Relaxed structures: Ti2W3N5

In Ti2W3N5, every Ti atom was replaced by V, Zr or Mo. Each began in the structure of Ti2W3N5, and the atoms and the lattice relaxed within its symmetry.

Ti2W3N5 (P-6m2), relaxed in SCAN (VASP):
{"group": "P-6m2", "cell": {"a": 2.861, "c": 14.005}, "sites": [["N", "1f", "2/3", "1/3", 0.5], ["N", "2i", "2/3", "1/3", 0.097], ["N", "2i", "2/3", "1/3", 0.3027], ["Ti", "2g", 0, 0, 0.1995], ["W", "1a", 0, 0, 0], ["W", "2g", 0, 0, 0.3983]]}

V2W3N5 (P-6m2), relaxed in r2SCAN (our DFT code):
{"group": "P-6m2", "cell": {"a": 2.826, "c": 13.826}, "sites": [["N", "1f", "2/3", "1/3", 0.5], ["N", "2i", "2/3", "1/3", 0.1002], ["N", "2i", "2/3", "1/3", 0.2937], ["V", "2g", 0, 0, 0.1979], ["W", "1a", 0, 0, 0], ["W", "2g", 0, 0, 0.3954]]}

V2W3N5 (P-6m2), relaxed in PBEsol (our DFT code):
{"group": "P-6m2", "cell": {"a": 2.811, "c": 13.769}, "sites": [["N", "1f", "2/3", "1/3", 0.5], ["N", "2i", "2/3", "1/3", 0.1007], ["N", "2i", "2/3", "1/3", 0.2928], ["V", "2g", 0, 0, 0.1978], ["W", "1a", 0, 0, 0], ["W", "2g", 0, 0, 0.3953]]}

V2W3N5 (P-6m2), relaxed in SCAN (VASP):
{"group": "P-6m2", "cell": {"a": 2.819, "c": 13.83}, "sites": [["N", "1f", "2/3", "1/3", 0.5], ["N", "2i", "2/3", "1/3", 0.1004], ["N", "2i", "2/3", "1/3", 0.2933], ["V", "2g", 0, 0, 0.198], ["W", "1a", 0, 0, 0], ["W", "2g", 0, 0, 0.3953]]}

Zr2W3N5 (P-6m2), relaxed in PBEsol (our DFT code):
{"group": "P-6m2", "cell": {"a": 2.919, "c": 14.591}, "sites": [["N", "1f", "2/3", "1/3", 0.5], ["N", "2i", "2/3", "1/3", 0.0901], ["N", "2i", "2/3", "1/3", 0.3149], ["W", "1a", 0, 0, 0], ["W", "2g", 0, 0, 0.4039], ["Zr", "2g", 0, 0, 0.2024]]}

Zr2W3N5 (P-6m2), relaxed in SCAN (VASP):
{"group": "P-6m2", "cell": {"a": 2.931, "c": 14.671}, "sites": [["N", "1f", "2/3", "1/3", 0.5], ["N", "2i", "2/3", "1/3", 0.0895], ["N", "2i", "2/3", "1/3", 0.3161], ["W", "1a", 0, 0, 0], ["W", "2g", 0, 0, 0.4044], ["Zr", "2g", 0, 0, 0.2027]]}

Mo2W3N5 (P-6m2), relaxed in r2SCAN (our DFT code):
{"group": "P-6m2", "cell": {"a": 2.852, "c": 14.432}, "sites": [["Mo", "2g", 0, 0, 0.2], ["N", "1f", "2/3", "1/3", 0.5], ["N", "2i", "2/3", "1/3", 0.0953], ["N", "2i", "2/3", "1/3", 0.3052], ["W", "1a", 0, 0, 0], ["W", "2g", 0, 0, 0.3998]]}

Mo2W3N5 (P-6m2), relaxed in PBEsol (our DFT code):
{"group": "P-6m2", "cell": {"a": 2.841, "c": 14.326}, "sites": [["Mo", "2g", 0, 0, 0.1999], ["N", "1f", "2/3", "1/3", 0.5], ["N", "2i", "2/3", "1/3", 0.0961], ["N", "2i", "2/3", "1/3", 0.3036], ["W", "1a", 0, 0, 0], ["W", "2g", 0, 0, 0.3995]]}

Mo2W3N5 (P-6m2), relaxed in SCAN (VASP):
{"group": "P-6m2", "cell": {"a": 2.847, "c": 14.434}, "sites": [["Mo", "2g", 0, 0, 0.2], ["N", "1f", "2/3", "1/3", 0.5], ["N", "2i", "2/3", "1/3", 0.0955], ["N", "2i", "2/3", "1/3", 0.3048], ["W", "1a", 0, 0, 0], ["W", "2g", 0, 0, 0.3998]]}

Zr2W3N5 (P-6m2), held on the lattice of Ti2W3N5, relaxed in r2SCAN (our DFT code):
{"group": "P-6m2", "cell": {"a": 2.865, "c": 14.011}, "sites": [["N", "1f", "2/3", "1/3", 0.5], ["N", "2i", "2/3", "1/3", 0.0917], ["N", "2i", "2/3", "1/3", 0.3129], ["W", "1a", 0, 0, 0], ["W", "2g", 0, 0, 0.4034], ["Zr", "2g", 0, 0, 0.2023]]}

Zr2W3N5 (P-6m2), held on the lattice of Ti2W3N5, relaxed in PBEsol (our DFT code):
{"group": "P-6m2", "cell": {"a": 2.851, "c": 13.926}, "sites": [["N", "1f", "2/3", "1/3", 0.5], ["N", "2i", "2/3", "1/3", 0.0924], ["N", "2i", "2/3", "1/3", 0.3119], ["W", "1a", 0, 0, 0], ["W", "2g", 0, 0, 0.4031], ["Zr", "2g", 0, 0, 0.2021]]}

Zr2W3N5 (P-6m2), held on the lattice of Ti2W3N5, relaxed in SCAN (VASP):
{"group": "P-6m2", "cell": {"a": 2.861, "c": 14.005}, "sites": [["N", "1f", "2/3", "1/3", 0.5], ["N", "2i", "2/3", "1/3", 0.092], ["N", "2i", "2/3", "1/3", 0.3127], ["W", "1a", 0, 0, 0], ["W", "2g", 0, 0, 0.4034], ["Zr", "2g", 0, 0, 0.2023]]}
